Trigonal Sr3Ca3SiS8 from first principles

Sr3Ca3SiS8 was built from Sr3Ca3SnS8 (R-3m) by replacing Sn by Si.

Structure relaxed by r2SCAN in our DFT code. Also run on that structure: the hybrid HSE06 (our DFT code) and the hybrid DD-r2SCANH+SOC (our DFT code). Relaxed separately: PBEsol (our DFT code).

Computing times, on virtual CPUs of a shared AMD EPYC server
Method | k-points | One run
r2SCAN (our DFT code) | 4×4×4 | 62 s on 1 CPU
PBEsol (our DFT code) | 4×4×4 | 29 s on 1 CPU
r2SCAN+rVV10 (our DFT code) | 4×4×4 | 24 s on 1 CPU
TASK (GPAW) | 4×4×4 | not given
HSE06 (our DFT code) | 2×2×2 | 55 s on 1 CPU
DD-r2SCANH+SOC (our DFT code) | 2×2×2 | 1.7 min on 4 CPUs
One run is the wall time to compute the 15-atom cell from scratch, at fixed geometry with those k-points, plus any analysis of its bands, orbitals and charges, which differs between methods. One run of DD-r2SCANH+SOC (our DFT code) leaves out the run for its permittivity.

The formation energy's elemental references include the S8 molecule. DD-r2SCANH is a dielectric-dependent global hybrid on r2SCAN, whose share of exact exchange is 1/ε∞. By the cell's electronic permittivity in r2SCAN, 1/ε∞ is 22.4%.

data_Sr3Ca3SiS8
_symmetry_space_group_name_H-M 'R-3m'
_symmetry_Int_Tables_number 166
_cell_length_a 8.08
_cell_length_b 8.08
_cell_length_c 20.357
_cell_angle_alpha 90
_cell_angle_beta 90
_cell_angle_gamma 120
loop_
_atom_site_label
_atom_site_fract_x
_atom_site_fract_y
_atom_site_fract_z
S1 0 0 0.2547
S2 0.1416 0.2833 0.0668
Ca1 0 0.5 0
Sr1 0 0.5 0.5
Si1 0 0 0

Sr has 6 S at 2.94 to 2.98 Å; Ca has 6 S at 2.83 to 2.87 Å; Si has 6 S at 2.40 Å.

Property | Method and value
Band gap (eV) | r2SCAN gives 1.52, HSE06 gives 2.14, PBEsol gives 1.16, DD-r2SCANH+SOC gives 2.80
Formation energy (eV/atom) | r2SCAN gives −2.022, PBEsol gives −1.820
Volume per atom (Å³) | r2SCAN gives 25.58, PBEsol gives 24.82
Mean static permittivity | r2SCAN gives 10.7
Bulk modulus (GPa) | PBEsol gives 54
Harmonic-mean electron mass (m_e) | r2SCAN gives 0.403, PBEsol gives 0.388
Harmonic-mean hole mass (m_e) | r2SCAN gives 0.65, PBEsol gives 0.58

In r2SCAN the gap is direct; the valence edge is mainly S p.

At 0 K, r2SCAN finds no imaginary vibration at the zone centre.